Computed properties of Sc4AlC2Sb (P-6m2)

Sc4AlC2Sb was built from Sc4SnC2Sb (P-6m2) by replacing Sn by Al.

Structure relaxed by r2SCAN in our DFT code. Also run on that structure: the hybrid HSE06 (our DFT code). Relaxed separately: PBEsol (our DFT code) and the machine-learned potential MACE-MPA-0.

Computing times, on virtual CPUs of a shared Intel Xeon server
Method | k-points | One run
r2SCAN (our DFT code) | 12×12×3 | 1.8 min on 1 CPU
r2SCAN (VASP) | 12×12×3 | not given
PBEsol (our DFT code) | 12×12×3 | 61 s on 1 CPU
r2SCAN+D3(BJ)-ATM+SOC (our DFT code) | 12×12×3 | 4.4 min on 1 CPU
r2SCAN-L (VASP) | 12×12×3 | not given
HSE06 (our DFT code) | 10×10×3 | 2 min on 6 CPUs
MACE-MPA-0 | n/a | under 1 s on 1 CPU
One run is the wall time to compute the 8-atom cell from scratch, at fixed geometry with those k-points, plus any analysis of its bands, orbitals and charges, which differs between methods.

A machine-learned potential finds that this structure, once disturbed, distorts and gains at least 6 meV per atom. The formation energy's elemental references include diamond-cubic C. HSE06 tends to make a metal's bands too wide and its moments too large, so a GGA is often nearer to measurement. The density of states is a broadened average over interpolated bands, and can be 20% or more from the value at the Fermi level itself.

The crystal is hexagonal, P-6m2 (No. 187), with a = 3.360 Å, c = 14.590 Å. Its sites are C 2h (1/3, 2/3, 0.2544); Sc 2i (2/3, 1/3, 0.3338), 2g (0, 0, 0.1669); Al 1e (2/3, 1/3, 0); Sb 1b (0, 0, 1/2).

Formation energy (eV/atom): r2SCAN gives −0.743, PBEsol gives −0.640, MACE-MPA-0 gives −0.615
Volume per atom (Å³): r2SCAN gives 17.83, PBEsol gives 17.36, MACE-MPA-0 gives 17.88
Bulk modulus (GPa): PBEsol gives 98, MACE-MPA-0 gives 77
Density of states at E_F (states/eV per atom): r2SCAN gives 0.33, HSE06 gives 0.21, PBEsol gives 0.50
Shear modulus (GPa): PBEsol gives 61, MACE-MPA-0 gives 47
Debye temperature from elasticity (K): PBEsol gives 484, MACE-MPA-0 gives 426

It has no band gap in r2SCAN. It has none in HSE06 either.

At 0 K, PBEsol finds no imaginary vibration at the zone centre, though MACE-MPA-0 finds it unstable, with imaginary vibration in a supercell of 32 atoms (down to 94i cm⁻¹).